Relaxed structures: Sn5Ge10Pb

Biaxial strain was applied to Sn5Ge10Pb in the (0001) plane. Positive strain is tensile. Indices refer to the conventional cell of the ordered crystal (P3m1). The atoms and the rest of the lattice relaxed, so that the only stress is the imposed one.

Sn5Ge10Pb (P3m1), -2% biaxial strain in the (0001) plane, relaxed in r2SCAN (VASP):
{"group": "P3m1", "cell": {"a": 4.173, "c": 28.442}, "sites": [["Ge", "1a", 0, 0, 0.4307], ["Ge", "1a", 0, 0, 0.8256], ["Ge", "1b", "1/3", "2/3", 0.2099], ["Ge", "1b", "1/3", "2/3", 0.2956], ["Ge", "1b", "1/3", "2/3", 0.4574], ["Ge", "1b", "1/3", "2/3", 0.5441], ["Ge", "1b", "1/3", "2/3", 0.953], ["Ge", "1c", "2/3", "1/3", 0.1831], ["Ge", "1c", "2/3", "1/3", 0.5711], ["Ge", "1c", "2/3", "1/3", 0.6584], ["Pb", "1a", 0, 0, 0.334], ["Sn", "1a", 0, 0, 0.9189], ["Sn", "1b", "1/3", "2/3", 0.0447], ["Sn", "1b", "1/3", "2/3", 0.6923], ["Sn", "1b", "1/3", "2/3", 0.7916], ["Sn", "1c", "2/3", "1/3", 0.0897]]}

Sn5Ge10Pb (P3m1), -2% biaxial strain in the (0001) plane, relaxed in PBEsol (GPAW):
{"group": "P3m1", "cell": {"a": 4.16, "c": 28.41}, "sites": [["Ge", "1a", 0, 0, 0.4306], ["Ge", "1a", 0, 0, 0.8256], ["Ge", "1b", "1/3", "2/3", 0.2096], ["Ge", "1b", "1/3", "2/3", 0.2956], ["Ge", "1b", "1/3", "2/3", 0.4575], ["Ge", "1b", "1/3", "2/3", 0.5442], ["Ge", "1b", "1/3", "2/3", 0.9529], ["Ge", "1c", "2/3", "1/3", 0.183], ["Ge", "1c", "2/3", "1/3", 0.5712], ["Ge", "1c", "2/3", "1/3", 0.6587], ["Pb", "1a", 0, 0, 0.3343], ["Sn", "1a", 0, 0, 0.9187], ["Sn", "1b", "1/3", "2/3", 0.0445], ["Sn", "1b", "1/3", "2/3", 0.6927], ["Sn", "1b", "1/3", "2/3", 0.7914], ["Sn", "1c", "2/3", "1/3", 0.0896]]}

Sn5Ge10Pb (P3m1), -1% biaxial strain in the (0001) plane, relaxed in r2SCAN (VASP):
{"group": "P3m1", "cell": {"a": 4.216, "c": 28.316}, "sites": [["Ge", "1a", 0, 0, 0.4306], ["Ge", "1a", 0, 0, 0.8255], ["Ge", "1b", "1/3", "2/3", 0.2097], ["Ge", "1b", "1/3", "2/3", 0.2959], ["Ge", "1b", "1/3", "2/3", 0.4571], ["Ge", "1b", "1/3", "2/3", 0.5441], ["Ge", "1b", "1/3", "2/3", 0.9529], ["Ge", "1c", "2/3", "1/3", 0.1832], ["Ge", "1c", "2/3", "1/3", 0.5709], ["Ge", "1c", "2/3", "1/3", 0.6588], ["Pb", "1a", 0, 0, 0.3334], ["Sn", "1a", 0, 0, 0.9194], ["Sn", "1b", "1/3", "2/3", 0.0451], ["Sn", "1b", "1/3", "2/3", 0.6921], ["Sn", "1b", "1/3", "2/3", 0.792], ["Sn", "1c", "2/3", "1/3", 0.0893]]}

Sn5Ge10Pb (P3m1), -1% biaxial strain in the (0001) plane, relaxed in PBEsol (GPAW):
{"group": "P3m1", "cell": {"a": 4.202, "c": 28.268}, "sites": [["Ge", "1a", 0, 0, 0.4306], ["Ge", "1a", 0, 0, 0.8254], ["Ge", "1b", "1/3", "2/3", 0.2094], ["Ge", "1b", "1/3", "2/3", 0.2959], ["Ge", "1b", "1/3", "2/3", 0.4571], ["Ge", "1b", "1/3", "2/3", 0.5443], ["Ge", "1b", "1/3", "2/3", 0.9527], ["Ge", "1c", "2/3", "1/3", 0.1831], ["Ge", "1c", "2/3", "1/3", 0.571], ["Ge", "1c", "2/3", "1/3", 0.6591], ["Pb", "1a", 0, 0, 0.3338], ["Sn", "1a", 0, 0, 0.9191], ["Sn", "1b", "1/3", "2/3", 0.0449], ["Sn", "1b", "1/3", "2/3", 0.6925], ["Sn", "1b", "1/3", "2/3", 0.7918], ["Sn", "1c", "2/3", "1/3", 0.0892]]}

Sn5Ge10Pb (P3m1), +1% biaxial strain in the (0001) plane, relaxed in r2SCAN (VASP):
{"group": "P3m1", "cell": {"a": 4.301, "c": 28.065}, "sites": [["Ge", "1a", 0, 0, 0.4306], ["Ge", "1a", 0, 0, 0.8252], ["Ge", "1b", "1/3", "2/3", 0.2093], ["Ge", "1b", "1/3", "2/3", 0.2964], ["Ge", "1b", "1/3", "2/3", 0.4564], ["Ge", "1b", "1/3", "2/3", 0.5444], ["Ge", "1b", "1/3", "2/3", 0.9526], ["Ge", "1c", "2/3", "1/3", 0.1832], ["Ge", "1c", "2/3", "1/3", 0.5707], ["Ge", "1c", "2/3", "1/3", 0.6596], ["Pb", "1a", 0, 0, 0.3324], ["Sn", "1a", 0, 0, 0.9202], ["Sn", "1b", "1/3", "2/3", 0.0461], ["Sn", "1b", "1/3", "2/3", 0.6918], ["Sn", "1b", "1/3", "2/3", 0.7928], ["Sn", "1c", "2/3", "1/3", 0.0882]]}

Sn5Ge10Pb (P3m1), +1% biaxial strain in the (0001) plane, relaxed in PBEsol (GPAW):
{"group": "P3m1", "cell": {"a": 4.287, "c": 28.001}, "sites": [["Ge", "1a", 0, 0, 0.4307], ["Ge", "1a", 0, 0, 0.825], ["Ge", "1b", "1/3", "2/3", 0.2091], ["Ge", "1b", "1/3", "2/3", 0.2965], ["Ge", "1b", "1/3", "2/3", 0.4565], ["Ge", "1b", "1/3", "2/3", 0.5446], ["Ge", "1b", "1/3", "2/3", 0.9524], ["Ge", "1c", "2/3", "1/3", 0.1832], ["Ge", "1c", "2/3", "1/3", 0.5707], ["Ge", "1c", "2/3", "1/3", 0.6599], ["Pb", "1a", 0, 0, 0.3327], ["Sn", "1a", 0, 0, 0.9199], ["Sn", "1b", "1/3", "2/3", 0.0457], ["Sn", "1b", "1/3", "2/3", 0.6921], ["Sn", "1b", "1/3", "2/3", 0.7927], ["Sn", "1c", "2/3", "1/3", 0.0883]]}

Sn5Ge10Pb (P3m1), +2% biaxial strain in the (0001) plane, relaxed in r2SCAN (VASP):
{"group": "P3m1", "cell": {"a": 4.344, "c": 27.935}, "sites": [["Ge", "1a", 0, 0, 0.4308], ["Ge", "1a", 0, 0, 0.8251], ["Ge", "1b", "1/3", "2/3", 0.2092], ["Ge", "1b", "1/3", "2/3", 0.2968], ["Ge", "1b", "1/3", "2/3", 0.4561], ["Ge", "1b", "1/3", "2/3", 0.5445], ["Ge", "1b", "1/3", "2/3", 0.9525], ["Ge", "1c", "2/3", "1/3", 0.1832], ["Ge", "1c", "2/3", "1/3", 0.5704], ["Ge", "1c", "2/3", "1/3", 0.6599], ["Pb", "1a", 0, 0, 0.3321], ["Sn", "1a", 0, 0, 0.9206], ["Sn", "1b", "1/3", "2/3", 0.0466], ["Sn", "1b", "1/3", "2/3", 0.6915], ["Sn", "1b", "1/3", "2/3", 0.7932], ["Sn", "1c", "2/3", "1/3", 0.0878]]}

Sn5Ge10Pb (P3m1), +2% biaxial strain in the (0001) plane, relaxed in PBEsol (GPAW):
{"group": "P3m1", "cell": {"a": 4.33, "c": 27.846}, "sites": [["Ge", "1a", 0, 0, 0.431], ["Ge", "1a", 0, 0, 0.8248], ["Ge", "1b", "1/3", "2/3", 0.2089], ["Ge", "1b", "1/3", "2/3", 0.2969], ["Ge", "1b", "1/3", "2/3", 0.4561], ["Ge", "1b", "1/3", "2/3", 0.5448], ["Ge", "1b", "1/3", "2/3", 0.9521], ["Ge", "1c", "2/3", "1/3", 0.1833], ["Ge", "1c", "2/3", "1/3", 0.5704], ["Ge", "1c", "2/3", "1/3", 0.6602], ["Pb", "1a", 0, 0, 0.3323], ["Sn", "1a", 0, 0, 0.9203], ["Sn", "1b", "1/3", "2/3", 0.0461], ["Sn", "1b", "1/3", "2/3", 0.6918], ["Sn", "1b", "1/3", "2/3", 0.7931], ["Sn", "1c", "2/3", "1/3", 0.0878]]}

Sn5Ge10Pb (P3m1), +2% biaxial strain in the (0001) plane, other dimensions held, relaxed in r2SCAN (VASP):
{"group": "P3m1", "cell": {"a": 4.344, "c": 28.193}, "sites": [["Ge", "1a", 0, 0, 0.4305], ["Ge", "1a", 0, 0, 0.8253], ["Ge", "1b", "1/3", "2/3", 0.2091], ["Ge", "1b", "1/3", "2/3", 0.2963], ["Ge", "1b", "1/3", "2/3", 0.4564], ["Ge", "1b", "1/3", "2/3", 0.5444], ["Ge", "1b", "1/3", "2/3", 0.9527], ["Ge", "1c", "2/3", "1/3", 0.1829], ["Ge", "1c", "2/3", "1/3", 0.5708], ["Ge", "1c", "2/3", "1/3", 0.6599], ["Pb", "1a", 0, 0, 0.332], ["Sn", "1a", 0, 0, 0.9205], ["Sn", "1b", "1/3", "2/3", 0.0463], ["Sn", "1b", "1/3", "2/3", 0.6919], ["Sn", "1b", "1/3", "2/3", 0.7932], ["Sn", "1c", "2/3", "1/3", 0.0878]]}

Sn5Ge10Pb (P3m1), +2% biaxial strain in the (0001) plane, other dimensions held, relaxed in PBEsol (GPAW):
{"group": "P3m1", "cell": {"a": 4.33, "c": 28.135}, "sites": [["Ge", "1a", 0, 0, 0.4307], ["Ge", "1a", 0, 0, 0.825], ["Ge", "1b", "1/3", "2/3", 0.209], ["Ge", "1b", "1/3", "2/3", 0.2964], ["Ge", "1b", "1/3", "2/3", 0.4565], ["Ge", "1b", "1/3", "2/3", 0.5447], ["Ge", "1b", "1/3", "2/3", 0.9523], ["Ge", "1c", "2/3", "1/3", 0.183], ["Ge", "1c", "2/3", "1/3", 0.5708], ["Ge", "1c", "2/3", "1/3", 0.6602], ["Pb", "1a", 0, 0, 0.3324], ["Sn", "1a", 0, 0, 0.9202], ["Sn", "1b", "1/3", "2/3", 0.0459], ["Sn", "1b", "1/3", "2/3", 0.6921], ["Sn", "1b", "1/3", "2/3", 0.793], ["Sn", "1c", "2/3", "1/3", 0.0878]]}
